Relaxed structures from a DFT study of Se on O's site in Ga2O3 (C2/m)

They can include metastable forms and reference structures, such as a clean host or a free molecule. Learned potentials proposed many of the starting structures, and made any amorphous part.

A periodic cell (Ga32O47Se, charge +2), relaxed in r2SCAN:
80
Lattice="7.5168 1.5199 -5.6385 -6.1282 7.5993 -0.0024 4.7396 7.5993 5.6432" pbc="T T T"
O 3.428 6.041 -5.313
Ga 5.39 3.055 -4.561
Ga 5.32 6.039 -4.633
O 7.277 3.045 -4.253
O 1.138 7.588 -4.192
Ga 8.257 4.57 -3.954
Ga 2.146 6.076 -3.957
Ga 2.131 9.12 -3.932
O 4.979 1.503 -3.453
O 4.829 7.553 -3.493
O 4.928 4.548 -3.431
O 2.609 3.028 -2.223
O 2.661 6.107 -2.174
O 8.776 7.566 -2.192
O 2.64 12.14 -2.177
O 2.565 9.117 -2.141
Ga 5.403 4.475 -1.663
Ga 5.048 7.256 -1.737
Ga -0.742 9.076 -1.678
Ga 5.054 10.956 -1.738
Ga -0.711 6.055 -1.648
O 0.327 4.572 -1.385
O 6.379 6.01 -1.407
O 0.265 10.583 -1.379
O 6.375 12.2 -1.415
O 0.241 7.578 -1.279
Ga 8.704 9.118 -1.088
Ga 2.235 1.532 -1.027
Ga 2.208 4.568 -1.034
Ga 8.325 6.067 -1.017
Ga 2.111 7.597 -1
Se 6.316 9.111 -0.989
Ga 2.112 10.645 -0.998
O 4.079 4.57 -0.344
O -2.034 6.079 -0.34
O 3.964 7.57 -0.276
O -2.034 9.106 -0.338
O 10.398 9.12 -0.317
O 3.963 10.673 -0.281
O 4.124 13.666 -0.32
O 2.03 3.066 0.329
O -4.108 7.595 0.331
O 1.979 6.086 0.387
O 8.268 7.563 0.363
O 1.932 9.11 0.397
O 8.272 10.661 0.354
O 1.987 12.183 0.369
O 5.982 9.124 0.896
Ga -2.254 7.59 1.038
Ga -2.225 10.676 1.015
Ga 3.884 6.09 1.088
Ga 3.759 9.126 1.07
Ga 3.922 12.171 1.081
Ga 4.002 15.161 1.082
O -0.309 4.546 1.416
O 5.821 6.111 1.375
O -0.344 10.646 1.389
O 5.868 12.155 1.39
Ga 6.951 7.526 1.649
Ga 0.669 6.064 1.696
O -0.412 7.584 1.67
Ga 0.615 9.126 1.709
Ga 6.964 10.716 1.656
Ga 0.658 12.164 1.677
O -2.695 9.152 2.145
O 3.543 4.581 2.218
O 3.615 7.638 2.241
O 3.628 10.627 2.215
O 3.561 13.666 2.232
O 1.251 9.146 3.435
O 1.194 12.147 3.431
O 1.183 15.225 3.414
Ga 4.187 7.633 3.985
Ga 4.064 10.658 3.997
Ga -2.089 12.236 3.988
O 5.123 9.171 4.171
O -1.035 13.691 4.275
Ga 0.803 10.641 4.6
Ga 0.847 13.666 4.592
O 2.748 10.639 5.295

A periodic cell (Ga32O47Se, charge +1, atomic moments summing to 0.8 μB), relaxed in r2SCAN:
80
Lattice="7.5168 1.5199 -5.6385 -6.1282 7.5993 -0.0024 4.7396 7.5993 5.6432" pbc="T T T"
O 3.419 6.039 -5.319
Ga 5.37 3.053 -4.561
Ga 5.32 6.037 -4.643
O 7.267 3.046 -4.229
O 1.133 7.589 -4.194
Ga 8.264 4.567 -3.953
Ga 2.146 6.073 -3.958
Ga 2.133 9.118 -3.939
O 4.807 7.534 -3.527
O 4.975 1.509 -3.442
O 4.939 4.551 -3.428
O 2.616 3.049 -2.215
O 2.666 6.111 -2.174
O 8.803 7.555 -2.196
O 2.634 12.139 -2.171
O 2.579 9.116 -2.148
Ga 5.06 7.255 -1.756
Ga 5.069 10.945 -1.755
Ga 5.413 4.463 -1.66
Ga -0.7 6.06 -1.65
Ga -0.728 9.073 -1.674
O 0.322 4.57 -1.379
O 6.383 5.996 -1.405
O 0.281 10.576 -1.365
O 6.37 12.213 -1.411
O 0.269 7.579 -1.303
Se 6.359 9.101 -1.308
Ga 2.233 1.535 -1.049
Ga 2.214 4.566 -1.042
Ga 8.316 6.078 -1.012
Ga 2.142 7.605 -0.985
Ga 8.66 9.114 -1.049
Ga 2.14 10.635 -0.986
O 4.091 4.565 -0.343
O -2.028 6.076 -0.35
O 3.994 7.556 -0.277
O -2.031 9.107 -0.348
O 10.382 9.12 -0.309
O 3.99 10.69 -0.282
O 4.112 13.68 -0.318
O 2.031 3.071 0.327
O -4.108 7.596 0.326
O 1.993 6.073 0.379
O 8.239 7.583 0.371
O 1.99 9.113 0.397
O 8.241 10.646 0.364
O 1.99 12.186 0.369
Ga -2.25 7.591 1.037
Ga -2.214 10.671 1.008
Ga 3.891 6.086 1.091
Ga 3.885 9.13 1.082
Ga 3.919 12.175 1.084
Ga 3.982 15.171 1.087
O 5.865 9.128 1.27
O -0.304 4.546 1.418
O 5.817 6.105 1.387
O -0.326 10.638 1.392
O 5.857 12.165 1.403
O -0.366 7.591 1.536
Ga 6.877 7.591 1.649
Ga 0.686 6.063 1.698
Ga 0.668 9.127 1.703
Ga 6.884 10.659 1.656
Ga 0.665 12.171 1.683
O -2.722 9.165 2.114
O 3.55 4.569 2.217
O 3.572 7.621 2.247
O 3.581 10.648 2.222
O 3.561 13.676 2.234
O 1.272 9.148 3.438
O 1.186 12.143 3.439
O 1.19 15.21 3.424
Ga 4.164 7.636 3.979
Ga 4.049 10.658 3.99
Ga -2.1 12.243 3.991
O 5.098 9.17 4.222
O -1.046 13.697 4.278
Ga 0.789 10.628 4.603
Ga 0.845 13.669 4.584
O 2.738 10.633 5.299

A periodic cell (Ga32O47Se, charge +6), relaxed in r2SCAN:
80
Lattice="7.5168 1.5199 -5.6385 -6.1282 7.5993 -0.0024 4.7396 7.5993 5.6432" pbc="T T T"
O 3.546 6.006 -5.255
Ga 5.404 5.908 -4.73
Ga 5.33 3.027 -4.488
O 7.327 2.86 -4.307
Ga 8.231 4.454 -3.965
Ga 2.303 6.032 -3.862
O 1.721 7.858 -3.934
Se 3.003 8.927 -3.482
O 4.979 1.481 -3.425
O 4.96 4.558 -3.417
O 4.471 7.868 -3.338
O 2.659 3.12 -2.244
O 2.555 12.172 -2.173
O 2.601 6.077 -2.057
O 8.741 7.772 -2.103
Ga -0.606 9.127 -1.683
Ga 5.345 10.758 -1.71
Ga 5.434 4.582 -1.633
Ga -0.623 6.051 -1.612
Ga 5.29 7.574 -1.614
O 6.223 9.142 -1.511
Ga 5.523 13.751 -1.519
O 6.414 6.156 -1.435
O 0.366 10.661 -1.446
O 6.481 12.153 -1.372
O 0.316 4.516 -1.306
O 0.35 7.599 -1.329
Ga 2.338 1.641 -1.152
Ga 2.225 4.524 -0.978
Ga 8.332 6.091 -1.009
Ga 7.854 9.092 -0.757
Ga 2.13 10.841 -0.826
Ga 2.115 7.41 -0.732
O -1.966 9.153 -0.392
O 4.032 10.666 -0.395
O 4.139 4.572 -0.28
O -1.979 6.085 -0.251
O 3.992 7.669 -0.347
O 4.091 13.763 -0.276
O 10.398 9.04 -0.243
O 2.009 9.156 0.269
O 2.071 3.034 0.37
O 8.029 7.598 0.417
O 8.171 10.595 0.363
O 2.04 12.264 0.439
O 2.039 5.983 0.517
O -4.085 7.689 0.486
Ga -1.969 7.712 0.867
Ga 3.98 9.174 0.988
Ga 3.96 6.002 1.139
Ga -2.21 10.697 1.1
Ga 3.97 12.207 1.122
Ga 3.692 15.165 1.108
O 5.883 9.161 1.297
O -0.225 7.561 1.436
O -0.292 10.628 1.407
O 5.882 12.266 1.372
O -0.325 4.496 1.485
O 5.824 6.073 1.46
Ga 0.708 9.134 1.64
Ga 6.802 10.709 1.677
Ga 0.685 12.157 1.723
Ga 0.663 5.989 1.753
Ga 6.704 7.615 1.84
O 3.635 7.628 2.126
O -2.614 9.082 2.145
O 3.625 10.632 2.197
O 3.632 13.709 2.275
O 3.595 4.569 2.355
O 1.261 8.971 3.445
O 1.283 12.07 3.451
O 1.264 15.179 3.541
Ga 2.601 7.617 3.558
Ga 4.143 10.557 3.965
O 5.166 9.046 4.244
Ga 0.942 13.562 4.542
Ga 0.858 10.592 4.628
O -0.955 13.695 4.576
O 2.771 10.499 5.271
Ga 4.779 7.709 5.47

A periodic cell (Ga32O47Se, charge +2), relaxed in r2SCAN:
80
Lattice="7.5168 1.5199 -5.6385 -6.1282 7.5993 -0.0024 4.7396 7.5993 5.6432" pbc="T T T"
O 3.427 6.102 -5.34
Ga 1.813 9.179 -4.755
Ga 5.333 6.026 -4.656
Ga 5.22 3.055 -4.587
O 7.107 3.137 -4.338
O 1.05 7.599 -4.286
Ga 8.245 4.546 -3.961
Ga 2.136 6.124 -3.994
O 4.873 4.569 -3.452
O 5.046 7.524 -3.496
O 4.929 1.518 -3.426
O 4.601 10.191 -3.154
Se 3.012 9.304 -2.658
O 2.591 3.006 -2.218
O 2.553 6.068 -2.198
O 8.752 7.626 -2.215
O 2.586 12.242 -2.192
Ga 5.447 4.574 -1.723
Ga -0.614 6.058 -1.686
Ga 5.435 7.559 -1.696
Ga -0.669 9.115 -1.674
Ga 5.495 10.6 -1.489
O 6.426 12.141 -1.451
O 0.32 4.503 -1.378
O 6.447 6.069 -1.372
O 0.378 7.616 -1.414
O 6.451 9.065 -1.361
O 0.303 10.65 -1.386
Ga 2.266 1.469 -1.151
Ga 2.201 4.516 -1.085
Ga 8.358 6.132 -1.051
Ga 8.358 9.122 -1.056
Ga 2.212 7.447 -0.893
Ga 2.173 10.796 -0.949
O 4.099 4.573 -0.412
O -1.979 6.047 -0.422
O 4.109 7.565 -0.354
O -1.985 9.097 -0.291
O 10.257 9.118 -0.34
O 4.114 10.666 -0.27
O 4.097 13.663 -0.344
O -4.025 7.558 0.138
O 8.177 7.602 0.324
O 2.037 9.11 0.281
O 8.132 10.625 0.324
O 2.081 2.957 0.372
O 2.029 6.006 0.379
O 2.031 12.174 0.395
Ga -2.149 7.476 0.938
Ga -2.168 10.731 0.876
Ga 3.939 6.062 1.041
Ga 3.932 9.136 1.044
Ga 3.954 12.166 1.101
Ga 3.886 15.179 1.062
O -0.281 4.525 1.354
O 5.819 6.07 1.371
O -0.291 7.592 1.373
O 5.824 9.119 1.384
O -0.337 10.581 1.381
O 5.87 12.19 1.377
Ga 6.827 7.594 1.598
Ga 0.733 9.095 1.647
Ga 0.654 12.134 1.644
Ga 0.677 6.045 1.687
Ga 6.818 10.647 1.657
O 3.494 7.597 2.135
O 3.593 4.514 2.176
O 3.578 10.618 2.237
O 3.576 13.672 2.219
O 1.256 15.175 3.33
O 1.198 9.108 3.417
O 1.169 12.122 3.388
Ga 3.956 7.565 3.874
Ga 4.049 10.577 4.01
Ga -2.108 12.15 3.973
O 5.037 9.02 4.325
O -1.11 13.693 4.257
Ga 0.867 13.649 4.47
Ga 0.818 10.636 4.566
O 2.674 10.636 5.261

A periodic cell (Ga32O47Se, charge +1, atomic moments summing to 0.8 μB), relaxed in r2SCAN:
80
Lattice="7.5168 1.5199 -5.6385 -6.1282 7.5993 -0.0024 4.7396 7.5993 5.6432" pbc="T T T"
O 3.429 6.122 -5.279
Ga 5.239 3.07 -4.575
Ga 5.319 6.078 -4.605
Ga 1.87 9.131 -4.573
O 7.139 3.109 -4.341
O 1.03 7.546 -4.324
Ga 8.229 4.551 -3.951
Ga 2.123 6.095 -3.944
O 4.965 1.527 -3.428
O 4.905 4.586 -3.422
O 5.03 7.616 -3.437
Se 2.928 9.133 -2.477
O 2.59 3.019 -2.213
O 2.564 6.017 -2.162
O 8.708 7.628 -2.187
O 2.563 12.226 -2.18
Ga 5.405 4.568 -1.66
Ga -0.663 6.062 -1.656
Ga -0.671 9.12 -1.663
Ga 5.443 7.591 -1.633
Ga 5.463 10.663 -1.61
Ga 5.418 13.7 -1.624
O 0.305 4.525 -1.356
O 0.343 7.598 -1.39
O 0.314 10.655 -1.389
O 6.435 12.188 -1.356
O 6.424 6.071 -1.347
O 6.424 9.121 -1.344
Ga 2.252 1.497 -1.118
Ga 2.206 4.495 -1.025
Ga 8.334 6.124 -1.033
Ga 8.333 9.137 -1.034
Ga 2.196 7.442 -0.893
Ga 2.176 10.801 -0.91
O -1.999 6.076 -0.36
O -2 9.116 -0.355
O 4.093 4.53 -0.332
O 4.123 7.553 -0.296
O 10.231 9.13 -0.338
O 4.126 10.689 -0.29
O 4.074 13.684 -0.334
O -4.042 7.596 0.188
O 8.152 7.617 0.35
O 2.039 9.123 0.338
O 2.044 2.987 0.369
O 2.03 6.004 0.404
O 8.14 10.644 0.358
O 2.03 12.208 0.411
Ga -2.157 7.592 0.992
Ga -2.203 10.628 1.048
Ga 3.93 6.043 1.076
Ga 3.926 9.132 1.054
Ga 3.944 12.177 1.095
Ga 3.866 15.184 1.068
O -0.259 7.597 1.345
O -0.299 4.542 1.391
O 5.817 6.074 1.41
O 5.816 9.125 1.397
O -0.292 10.621 1.369
O 5.846 12.183 1.409
Ga 6.809 7.6 1.636
Ga 0.679 6.059 1.701
Ga 0.721 9.115 1.68
Ga 6.81 10.648 1.669
Ga 0.673 12.153 1.688
O 3.58 4.537 2.233
O 3.499 7.597 2.176
O -2.525 9.08 2.227
O 3.557 10.634 2.231
O 3.551 13.676 2.237
O 1.181 12.151 3.44
O 1.238 15.191 3.367
O 1.177 9.128 3.452
Ga 3.979 7.599 3.919
Ga 4.03 10.613 4.007
O 5.037 9.079 4.278
O -1.096 13.718 4.276
Ga 0.861 13.681 4.529
Ga 0.814 10.655 4.607
O 2.677 10.654 5.294

A periodic cell (Ga64O95Se), relaxed in r2SCAN:
160
Lattice="0 -12.1589 0 10.8679 0 5.6456 -2.7772 -6.0795 11.2817" pbc="T T T"
Ga 0.566 -12.156 1.286
O -0.288 -7.604 1.377
O -0.288 -4.55 1.377
Ga 0.724 -9.117 1.683
Ga 0.696 -6.076 1.663
Ga 0.724 -3.035 1.682
O 3.724 -10.611 2.165
O 3.579 -7.603 2.212
O 3.58 -4.561 2.212
O 3.723 -1.552 2.165
Se 1.648 -12.158 3.288
O 1.195 -6.079 3.425
O 1.174 -9.064 3.461
O 1.175 -3.095 3.46
Ga 4.028 -10.642 3.991
Ga 4.047 -7.602 3.987
Ga 4.047 -4.564 3.987
Ga 4.028 -1.524 3.99
O 5.03 -12.162 4.291
O 5.04 -9.121 4.278
O 5.047 -6.083 4.269
O 5.04 -3.044 4.277
Ga 6.936 -12.159 4.587
Ga 6.942 -9.113 4.587
Ga 0.827 -7.564 4.598
Ga 6.954 -6.081 4.597
Ga 0.827 -4.595 4.599
Ga 6.944 -3.047 4.586
Ga 0.778 -13.8 4.726
Ga 0.778 -10.519 4.727
O 8.834 -12.16 5.277
O 8.82 -9.112 5.277
O 2.717 -7.587 5.3
O 8.848 -6.081 5.291
O 2.717 -4.572 5.3
O 8.821 -3.05 5.276
O 2.757 -13.749 5.387
O 2.758 -10.569 5.389
O 6.77 -10.643 5.995
O 0.644 -9.082 6.038
O 6.789 -7.594 5.991
O 0.658 -6.08 5.981
O 6.79 -4.566 5.99
O 0.644 -3.078 6.038
O 6.77 -1.517 5.994
O 0.656 -12.16 6.059
Ga 2.544 -12.159 6.736
Ga 8.623 -10.624 6.681
Ga 2.578 -9.108 6.726
Ga 8.676 -7.599 6.679
Ga 2.566 -6.08 6.685
Ga 8.676 -4.562 6.679
Ga 2.577 -3.05 6.726
Ga 8.624 -1.537 6.679
O 10.524 -10.58 6.933
O 10.525 -1.574 6.932
O -1.675 -13.677 7.023
O -1.674 -10.646 7.023
O -1.692 -7.601 7.014
O 4.473 -6.077 7.03
O -1.693 -4.563 7.014
O 4.45 -12.157 7.055
O 4.479 -9.1 7.057
O 4.479 -3.054 7.056
Ga -0.708 -15.206 7.328
Ga 5.449 -13.678 7.316
Ga 5.448 -10.634 7.317
Ga -0.708 -9.118 7.328
Ga 5.483 -7.587 7.32
Ga -0.691 -6.082 7.266
Ga 5.483 -4.566 7.318
Ga -0.682 -12.162 7.353
O 8.33 -12.161 7.843
O 8.29 -9.109 7.846
O 2.194 -7.591 7.848
O 8.309 -6.081 7.839
O 2.194 -4.569 7.848
O 8.29 -3.052 7.845
O 2.174 -13.687 7.885
O 2.174 -10.631 7.885
O -0.167 -6.084 9.011
O -0.204 -15.191 9.085
O 5.948 -13.678 9.083
O -0.214 -12.164 9.119
O 5.948 -10.642 9.083
O -0.204 -9.136 9.085
O 5.958 -7.598 9.09
O 5.958 -4.563 9.089
Ga 2.669 -13.681 9.645
Ga 8.798 -12.162 9.62
Ga 2.669 -10.645 9.645
Ga 8.771 -9.108 9.616
Ga 2.688 -7.602 9.613
Ga 8.774 -6.083 9.613
Ga 2.688 -4.566 9.613
Ga 8.771 -3.057 9.614
O 3.674 -15.2 9.903
O 9.774 -13.698 9.914
O 3.67 -12.163 9.925
O 9.773 -10.626 9.914
O 3.674 -9.126 9.903
O 9.777 -7.595 9.915
O 3.685 -6.083 9.892
O 9.777 -4.57 9.914
Ga -0.531 -16.731 10.184
Ga 5.576 -15.198 10.237
Ga 5.583 -12.16 10.238
Ga 5.576 -9.123 10.238
Ga -0.532 -7.597 10.184
Ga 5.58 -6.081 10.244
Ga -0.571 -13.687 10.268
Ga -0.571 -10.641 10.268
O 1.345 -16.718 10.899
O 7.457 -15.199 10.937
O 1.326 -13.679 10.942
O 7.471 -12.162 10.934
O 1.326 -10.645 10.942
O 7.457 -9.124 10.938
O 1.345 -7.606 10.899
O 7.457 -6.082 10.935
O -0.701 -6.083 11.498
O -0.724 -15.219 11.648
O 5.414 -13.672 11.636
O 5.414 -10.651 11.636
O -0.724 -9.105 11.647
O 5.402 -7.61 11.632
O 5.401 -4.553 11.632
O -0.733 -12.162 11.655
Ga 1.19 -15.182 12.312
Ga 7.287 -13.681 12.332
Ga 7.288 -10.645 12.333
Ga 1.19 -9.14 12.312
Ga 7.273 -7.609 12.324
Ga 1.208 -6.082 12.296
Ga 7.272 -4.556 12.323
Ga 1.159 -12.162 12.352
O 3.101 -15.177 12.63
O 3.102 -9.142 12.631
O 3.109 -6.08 12.62
O 3.072 -12.16 12.659
Ga 4.067 -16.708 12.943
Ga 4.087 -13.667 12.947
Ga 4.086 -10.653 12.946
Ga 4.068 -7.61 12.942
O 6.927 -15.201 13.495
O 6.929 -12.163 13.494
O 6.926 -9.124 13.494
O 6.89 -6.083 13.466
O 4.529 -16.718 14.719
O 4.543 -13.673 14.72
O 4.543 -10.647 14.72
O 4.53 -7.601 14.719
Ga 7.368 -6.085 15.223
Ga 7.397 -15.214 15.273
Ga 7.403 -12.166 15.266
Ga 7.397 -9.117 15.272
O 8.4 -16.742 15.53
O 8.399 -7.588 15.529
O 8.393 -13.691 15.559
O 8.393 -10.639 15.559

A periodic cell (Ga64O95Se, charge +2), relaxed in r2SCAN:
160
Lattice="0 -12.1589 0 10.8679 0 5.6456 -2.7772 -6.0795 11.2817" pbc="T T T"
Ga 0.44 -12.096 1.004
O -0.306 -7.572 1.366
O -0.293 -4.516 1.386
Ga 0.685 -6.049 1.65
Ga 0.688 -9.084 1.681
Ga 0.72 -2.999 1.677
O 3.549 -7.638 2.172
O 3.539 -4.581 2.218
O 3.641 -1.596 2.182
O 3.192 -11.078 2.52
Se 1.643 -11.974 3.052
O 1.202 -6.049 3.412
O 1.161 -9.024 3.456
O 1.172 -3.021 3.467
Ga 4.003 -7.621 3.959
Ga 4.039 -4.593 3.989
Ga 4.049 -1.58 3.984
O -1.021 -13.621 4.205
Ga 4.099 -10.685 4.186
O 5.026 -9.142 4.196
O 5.024 -6.118 4.247
O 5.052 -12.221 4.303
O 5.045 -3.082 4.277
Ga 6.96 -12.182 4.594
Ga 6.945 -9.111 4.575
Ga 0.811 -7.527 4.592
Ga 6.938 -6.091 4.588
Ga 0.828 -4.577 4.585
Ga 6.952 -3.066 4.584
Ga 0.743 -10.462 4.717
Ga 0.8 -13.822 4.795
O 2.716 -13.713 5.323
O 8.848 -12.161 5.286
O 8.8 -9.104 5.269
O 2.702 -7.596 5.295
O 8.83 -6.081 5.284
O 2.706 -4.555 5.305
O 8.821 -3.046 5.285
O 2.7 -10.605 5.385
O 0.638 -12.163 5.949
O 6.735 -10.641 5.981
O 0.63 -9.067 6.04
O 6.761 -7.597 5.973
O 0.658 -6.068 5.976
O 6.778 -4.563 5.987
O 6.765 -1.521 5.994
O 0.644 -3.093 6.061
Ga 2.528 -12.148 6.728
Ga 8.566 -10.59 6.69
Ga 2.543 -9.095 6.74
Ga 8.653 -7.574 6.672
Ga 2.554 -6.073 6.693
Ga 8.665 -4.546 6.68
Ga 2.574 -3.067 6.73
Ga 8.603 -1.532 6.696
O 10.46 -10.524 6.929
O -1.673 -13.692 6.984
O 4.433 -12.147 7.029
O -1.686 -10.647 6.976
O 4.454 -9.112 7.008
O -1.714 -7.591 7.02
O 4.453 -6.069 7.028
O -1.705 -4.572 7.034
O 4.46 -3.038 7.045
O 10.512 -1.525 6.986
Ga -0.722 -15.218 7.337
Ga 5.44 -13.665 7.309
Ga -0.702 -12.164 7.293
Ga 5.436 -10.632 7.337
Ga -0.739 -9.115 7.311
Ga 5.453 -7.59 7.302
Ga -0.692 -6.085 7.255
Ga 5.468 -4.557 7.31
O 2.15 -13.681 7.841
O 8.284 -12.14 7.837
O 8.245 -9.073 7.844
O 8.294 -6.056 7.836
O 2.136 -10.634 7.872
O 2.181 -7.581 7.853
O 2.182 -4.567 7.881
O 8.286 -3.033 7.862
O -0.147 -6.085 9
O -0.207 -15.205 9.097
O 5.911 -13.671 9.082
O -0.23 -12.16 9.062
O 5.942 -10.642 9.091
O -0.219 -9.146 9.062
O 5.908 -7.599 9.08
O 5.913 -4.554 9.087
Ga 2.674 -13.664 9.592
Ga 8.761 -12.127 9.608
Ga 2.642 -10.642 9.633
Ga 8.747 -9.072 9.605
Ga 2.689 -7.606 9.608
Ga 8.765 -6.042 9.607
Ga 2.669 -4.564 9.649
Ga 8.803 -3.003 9.619
O 3.632 -15.189 9.941
O 3.655 -12.151 9.902
O 9.765 -10.601 9.872
O 3.658 -9.135 9.891
O 9.763 -7.564 9.911
O 9.782 -4.533 9.924
O 3.647 -6.08 9.951
Ga -0.543 -7.618 10.145
Ga -0.542 -16.748 10.163
Ga 5.563 -15.193 10.23
Ga -0.604 -13.662 10.218
Ga 5.562 -12.161 10.246
Ga -0.593 -10.648 10.238
Ga 5.556 -9.123 10.239
Ga 5.563 -6.08 10.23
O 7.462 -15.179 10.924
O 1.306 -13.653 10.876
O 7.452 -12.172 10.93
O 1.298 -10.652 10.93
O 7.437 -9.115 10.932
O 1.334 -7.63 10.891
O 7.437 -6.069 10.918
O 1.334 -16.727 11.022
O -0.701 -6.104 11.456
O 5.376 -13.699 11.643
O -0.751 -12.172 11.625
O 5.391 -10.656 11.637
O -0.745 -9.103 11.628
O 5.367 -7.604 11.629
O 5.377 -4.541 11.628
O -0.726 -15.252 11.67
Ga 1.168 -15.086 12.163
Ga 7.265 -13.688 12.338
Ga 1.128 -12.148 12.337
Ga 7.263 -10.646 12.336
Ga 1.152 -9.177 12.31
Ga 7.251 -7.61 12.305
Ga 1.184 -6.198 12.253
Ga 7.268 -4.552 12.297
O 3.035 -12.186 12.638
O 3.061 -9.153 12.637
O 2.991 -15.246 12.701
O 3.03 -6.082 12.708
Ga 4.07 -16.736 12.947
Ga 4.028 -13.709 12.937
Ga 4.051 -10.674 12.938
Ga 4.041 -7.626 12.946
O 6.851 -6.08 13.431
O 6.934 -15.218 13.493
O 6.926 -12.172 13.485
O 6.925 -9.121 13.491
O 4.527 -16.734 14.723
O 4.518 -13.689 14.699
O 4.527 -10.664 14.708
O 4.534 -7.618 14.714
Ga 7.322 -6.102 15.17
Ga 7.381 -15.237 15.276
Ga 7.381 -12.177 15.26
Ga 7.386 -9.124 15.27
O 8.378 -13.709 15.546
O 8.378 -10.65 15.546
O 8.378 -16.782 15.579
O 8.377 -7.578 15.553

A periodic cell (Ga64O95Se, charge +4), relaxed in r2SCAN:
160
Lattice="0 -12.1589 0 10.8679 0 5.6456 -2.7772 -6.0795 11.2817" pbc="T T T"
Ga 0.202 -12.022 0.315
O -0.346 -10.645 1.408
O -0.287 -7.64 1.394
O -0.249 -4.522 1.369
Ga 0.686 -6.107 1.65
Ga 0.729 -9.169 1.687
Ga 0.875 -3.13 1.738
O 0.33 -1.248 1.71
O 3.57 -10.591 2.168
O 3.544 -7.589 2.223
O 3.538 -4.507 2.161
O 3.057 -1.118 2.459
Se 1.462 -12.474 2.77
O 1.206 -6.098 3.411
O 1.158 -9.162 3.481
O 1.218 -3.123 3.519
Ga 4.011 -10.569 3.95
Ga 4.062 -7.569 3.991
Ga 4.006 -4.539 3.951
Ga 4.007 -1.503 4.136
O 4.968 -12.126 4.228
O 5.043 -6.035 4.243
O 5.018 -2.995 4.166
O 5.056 -9.106 4.27
Ga 6.811 -12.129 4.594
Ga 6.969 -9.094 4.578
Ga 0.838 -7.579 4.574
Ga 6.958 -6.061 4.583
Ga 0.824 -4.637 4.62
Ga 6.942 -3.035 4.571
Ga 0.745 -13.835 4.776
Ga 0.713 -10.469 4.836
O 2.625 -10.722 5.199
O 8.825 -9.138 5.304
O 2.716 -7.622 5.3
O 8.847 -6.055 5.291
O 2.714 -4.568 5.302
O 8.846 -2.967 5.331
O 2.651 -13.7 5.364
O 9.053 -12.236 5.432
O 0.599 -12.149 5.939
O 6.788 -10.696 5.991
O 6.792 -7.591 5.976
O 0.667 -6.099 5.977
O 6.795 -4.506 5.978
O 6.671 -1.481 5.965
O 0.638 -9.046 6.082
O 0.616 -3.103 6.061
Ga 2.507 -12.164 6.699
Ga 2.561 -9.067 6.734
Ga 8.676 -7.585 6.68
Ga 2.564 -6.084 6.698
Ga 8.699 -4.548 6.669
Ga 2.521 -3.075 6.749
Ga 8.418 -1.522 6.711
Ga 8.609 -10.585 6.766
O -1.702 -13.676 6.976
O 4.41 -12.148 6.978
O -1.681 -10.624 6.985
O 4.456 -9.131 6.997
O 4.466 -6.089 7.013
O 4.433 -3.053 6.978
O -1.735 -7.577 7.064
Ga -0.689 -6.081 7.244
Ga -0.772 -15.212 7.31
Ga 5.351 -13.677 7.342
Ga -0.726 -12.16 7.308
Ga 5.434 -10.653 7.306
Ga -0.745 -9.091 7.344
Ga 5.469 -7.608 7.292
Ga 5.456 -4.563 7.282
O 2.155 -10.625 7.802
O 8.334 -6.057 7.824
O 8.395 -3.012 7.843
O 2.135 -13.675 7.857
O 8.305 -12.179 7.86
O 8.254 -9.086 7.873
O 2.194 -7.582 7.886
O 2.178 -4.584 7.864
O -0.138 -6.09 8.988
O -0.254 -15.188 9.061
O 5.949 -13.67 9.064
O -0.238 -12.172 9.068
O 5.913 -10.652 9.073
O -0.237 -9.104 9.101
O 5.912 -7.615 9.068
O 5.925 -4.542 9.055
Ga 2.623 -13.671 9.627
Ga 8.757 -12.184 9.644
Ga 2.678 -10.664 9.561
Ga 8.786 -9.123 9.625
Ga 2.693 -7.591 9.647
Ga 8.793 -6.094 9.595
Ga 2.733 -4.549 9.604
Ga 8.791 -3.063 9.637
O 3.664 -15.162 9.88
O 9.794 -13.69 9.881
O 3.657 -12.173 9.88
O 9.807 -10.671 9.856
O 3.627 -9.14 9.931
O 9.787 -7.612 9.936
O 9.785 -4.578 9.924
O 3.667 -6.079 9.958
Ga -0.453 -16.714 10.124
Ga 5.557 -15.186 10.222
Ga 5.559 -12.162 10.246
Ga -0.598 -10.666 10.217
Ga 5.548 -9.132 10.221
Ga -0.5 -7.567 10.175
Ga 5.577 -6.076 10.196
Ga -0.605 -13.684 10.254
O 1.376 -16.683 10.891
O 7.445 -15.19 10.92
O 1.293 -13.679 10.934
O 7.44 -12.152 10.942
O 1.322 -10.681 10.857
O 7.451 -9.143 10.926
O 7.442 -6.086 10.88
O 1.357 -7.585 11.029
O -0.7 -6.02 11.437
O -0.751 -15.231 11.616
O 5.388 -13.672 11.634
O -0.751 -12.15 11.626
O 5.379 -10.624 11.645
O -0.684 -9.088 11.633
O 5.368 -7.634 11.605
O 5.365 -4.542 11.601
Ga 1.229 -9.251 12.131
Ga 7.265 -7.632 12.229
Ga 1.198 -5.954 12.234
Ga 7.254 -4.538 12.244
Ga 1.152 -15.151 12.316
Ga 7.248 -13.676 12.349
Ga 1.128 -12.178 12.337
Ga 7.256 -10.635 12.351
O 3.035 -12.134 12.65
O 3.062 -15.192 12.675
O 3.021 -9.067 12.723
O 3.034 -6.08 12.744
O 9.132 -4.588 12.685
Ga 4.045 -13.655 12.936
Ga 4.04 -10.619 12.942
Ga 4.076 -16.704 12.95
Ga 4.099 -7.574 12.958
O 6.758 -6.095 13.308
O 6.934 -15.231 13.497
O 6.919 -12.152 13.496
O 6.944 -9.079 13.514
O 4.59 -16.751 14.74
O 4.542 -13.66 14.707
O 4.546 -10.605 14.709
O 4.594 -7.536 14.753
Ga 7.109 -6.139 15.015
Ga 7.382 -15.238 15.278
Ga 7.393 -12.166 15.261
Ga 7.395 -9.092 15.291
O 8.289 -16.885 15.592
O 8.368 -13.707 15.551
O 8.377 -10.62 15.553
O 8.322 -7.475 15.708
